Relaxed structures: Si4C2SnGe

In Si4C2SnGe, one Ge atom in 4 was replaced by As, Sb or Bi. All runs used one cell of 32 atoms, in which the atoms and the lattice relaxed.

As substituting for Ge in Si4C2SnGe (Pm), 1 in 4, relaxed in PBE:
32
Lattice="0 -7.2443 5.0838 -7.3776 0.0194 5.1114 -7.3776 -0.0194 -5.1114" pbc="T T T"
Si -7.378 -2.502 -2.356
C -11.075 -0.8 -1.508
C -7.378 -0.776 -1.507
C -3.68 -0.8 -1.508
Si -7.378 -4.581 -1.155
Sn -12.895 -0.779 -0.21
Sn -9.231 -0.761 -0.227
Sn -5.524 -0.761 -0.227
Sn -1.86 -0.779 -0.21
Si -9.257 -4.806 0.219
Si -5.498 -4.806 0.219
C -9.39 -6.386 1.239
C -5.365 -6.386 1.239
Si -12.919 -2.798 1.38
Si -9.219 -2.78 1.374
Si -5.537 -2.78 1.374
Si -1.836 -2.798 1.38
Ge -11.134 -6.443 2.343
As -7.378 -6.45 2.297
Ge -3.622 -6.443 2.343
Si -11.065 -2.468 2.732
Si -7.378 -2.464 2.742
Si -3.69 -2.468 2.732
C -7.378 -0.774 3.633
Si -11.063 -4.542 3.9
Si -7.378 -4.548 3.925
Si -3.692 -4.542 3.9
Si -9.223 -4.803 5.316
Si -5.532 -4.803 5.316
C -9.185 -6.37 6.367
C -5.57 -6.37 6.367
Ge -7.378 -6.421 7.463

Sb substituting for Ge in Si4C2SnGe (Pm), 1 in 4, relaxed in PBE:
32
Lattice="0 -7.2706 5.1158 -7.4029 0.0181 5.1417 -7.4029 -0.0181 -5.1417" pbc="T T T"
Si -7.403 -2.552 -2.348
C -11.108 -0.805 -1.522
C -3.698 -0.805 -1.522
C -7.403 -0.868 -1.447
Si -7.403 -4.625 -1.149
Sn -12.932 -0.794 -0.229
Sn -9.272 -0.781 -0.204
Sn -5.533 -0.781 -0.204
Sn -1.874 -0.794 -0.229
Si -9.319 -4.812 0.194
Si -5.486 -4.812 0.194
C -9.496 -6.404 1.193
C -5.31 -6.404 1.193
Si -12.961 -2.801 1.403
Si -9.257 -2.802 1.392
Si -5.549 -2.802 1.392
Si -1.844 -2.801 1.403
Sb -7.403 -6.44 2.275
Ge -11.19 -6.468 2.355
Ge -3.616 -6.468 2.355
Si -11.103 -2.474 2.745
Si -3.703 -2.474 2.745
Si -7.403 -2.457 2.753
C -7.403 -0.77 3.642
Si -11.084 -4.551 3.907
Si -3.722 -4.551 3.907
Si -7.403 -4.469 4.034
Si -9.271 -4.808 5.372
Si -5.535 -4.808 5.372
C -9.212 -6.391 6.407
C -5.593 -6.391 6.407
Ge -7.403 -6.443 7.505

Bi substituting for Ge in Si4C2SnGe (Pm), 1 in 4, spin-polarized, relaxed in PBE:
32
Lattice="0 -7.2929 5.1509 -7.4223 0.0128 5.1693 -7.4223 -0.0128 -5.1693" pbc="T T T"
Si -7.422 -2.582 -2.327
C -11.13 -0.807 -1.54
C -3.715 -0.807 -1.54
C -7.422 -0.941 -1.377
Si -7.422 -4.657 -1.132
Sn -12.944 -0.799 -0.235
Sn -9.299 -0.792 -0.189
Sn -5.546 -0.792 -0.189
Sn -1.901 -0.799 -0.235
Si -9.378 -4.817 0.183
Si -5.466 -4.817 0.183
C -9.649 -6.41 1.129
C -5.195 -6.41 1.129
Si -13.001 -2.804 1.425
Si -9.284 -2.813 1.411
Si -5.561 -2.813 1.411
Si -1.844 -2.804 1.425
Bi -7.422 -6.46 2.276
Ge -11.242 -6.486 2.368
Ge -3.603 -6.486 2.368
Si -11.134 -2.478 2.755
Si -7.422 -2.461 2.784
Si -3.711 -2.478 2.755
C -7.422 -0.769 3.669
Si -11.096 -4.553 3.916
Si -3.749 -4.553 3.916
Si -7.422 -4.438 4.105
Si -9.295 -4.815 5.416
Si -5.549 -4.815 5.416
C -9.221 -6.406 6.45
C -5.623 -6.406 6.45
Ge -7.422 -6.466 7.563
